Relaxed structures: Pt3Au

The amount of In in Pt3Au was varied, by putting it in place of one Au atom in cells of 32 and 16 atoms. In each cell the atoms and the lattice relaxed.

Pt3Au (P4/mmm), relaxed in r2SCAN (VASP):
{"group": "P4/mmm", "cell": {"a": 2.802, "c": 8.083}, "sites": [["Au", "1b", 0, 0, 0.5], ["Pt", "1a", 0, 0, 0], ["Pt", "2h", 0.5, 0.5, 0.2412]]}

Pt3Au (P4/mmm), relaxed in PBEsol (VASP):
{"group": "P4/mmm", "cell": {"a": 2.784, "c": 7.995}, "sites": [["Au", "1b", 0, 0, 0.5], ["Pt", "1a", 0, 0, 0], ["Pt", "2h", 0.5, 0.5, 0.2421]]}

Pt3Au (P4/mmm), relaxed in MS0 (VASP):
{"group": "P4/mmm", "cell": {"a": 2.768, "c": 7.934}, "sites": [["Au", "1b", 0, 0, 0.5], ["Pt", "1a", 0, 0, 0], ["Pt", "2h", 0.5, 0.5, 0.2416]]}

In substituting for Au in Pt3Au (P4/mmm), 12.5% In, relaxed in r2SCAN (VASP):
{"group": "I4/mmm", "cell": {"a": 7.939, "c": 16.157}, "sites": [["Au", "2b", 0, 0, 0.5], ["Au", "4c", 0, 0.5, 0], ["Au", "8h", 0.2489, 0.2489, 0.5], ["In", "2a", 0, 0, 0], ["Pt", "4d", 0, 0.5, 0.25], ["Pt", "4e", 0, 0, 0.25], ["Pt", "8f", 0.25, 0.25, 0.25], ["Pt", "16n", 0, 0.2491, 0.1283], ["Pt", "16n", 0, 0.2501, 0.3706]]}

In substituting for Au in Pt3Au (P4/mmm), 12.5% In, relaxed in PBEsol (VASP):
{"group": "I4/mmm", "cell": {"a": 7.894, "c": 15.971}, "sites": [["Au", "2b", 0, 0, 0.5], ["Au", "4c", 0, 0.5, 0], ["Au", "8h", 0.2489, 0.2489, 0.5], ["In", "2a", 0, 0, 0], ["Pt", "4d", 0, 0.5, 0.25], ["Pt", "4e", 0, 0, 0.25], ["Pt", "8f", 0.25, 0.25, 0.25], ["Pt", "16n", 0, 0.2495, 0.1283], ["Pt", "16n", 0, 0.25, 0.371]]}

In substituting for Au in Pt3Au (P4/mmm), 12.5% In, relaxed in MS0 (VASP):
{"group": "I4/mmm", "cell": {"a": 7.85, "c": 15.854}, "sites": [["Au", "2b", 0, 0, 0.5], ["Au", "4c", 0, 0.5, 0], ["Au", "8h", 0.2492, 0.2492, 0.5], ["In", "2a", 0, 0, 0], ["Pt", "4d", 0, 0.5, 0.25], ["Pt", "4e", 0, 0, 0.2503], ["Pt", "8f", 0.25, 0.25, 0.25], ["Pt", "16n", 0, 0.2496, 0.1289], ["Pt", "16n", 0, 0.25, 0.3708]]}

In substituting for Au in Pt3Au (P4/mmm), 25% In, relaxed in r2SCAN (VASP):
{"group": "I4/mmm", "cell": {"a": 5.612, "c": 16.22}, "sites": [["Au", "2b", 0, 0, 0.5], ["Au", "4c", 0, 0.5, 0], ["In", "2a", 0, 0, 0], ["Pt", "4d", 0, 0.5, 0.25], ["Pt", "4e", 0, 0, 0.2493], ["Pt", "16m", 0.2495, 0.2495, 0.1283]]}

In substituting for Au in Pt3Au (P4/mmm), 25% In, relaxed in PBEsol (VASP):
{"group": "I4/mmm", "cell": {"a": 5.58, "c": 16.041}, "sites": [["Au", "2b", 0, 0, 0.5], ["Au", "4c", 0, 0.5, 0], ["In", "2a", 0, 0, 0], ["Pt", "4d", 0, 0.5, 0.25], ["Pt", "4e", 0, 0, 0.2491], ["Pt", "16m", 0.2498, 0.2498, 0.1283]]}

In substituting for Au in Pt3Au (P4/mmm), 25% In, relaxed in MS0 (VASP):
{"group": "I4/mmm", "cell": {"a": 5.542, "c": 15.978}, "sites": [["Au", "2b", 0, 0, 0.5], ["Au", "4c", 0, 0.5, 0], ["In", "2a", 0, 0, 0], ["Pt", "4d", 0, 0.5, 0.25], ["Pt", "4e", 0, 0, 0.2489], ["Pt", "16m", 0.25, 0.25, 0.3713]]}
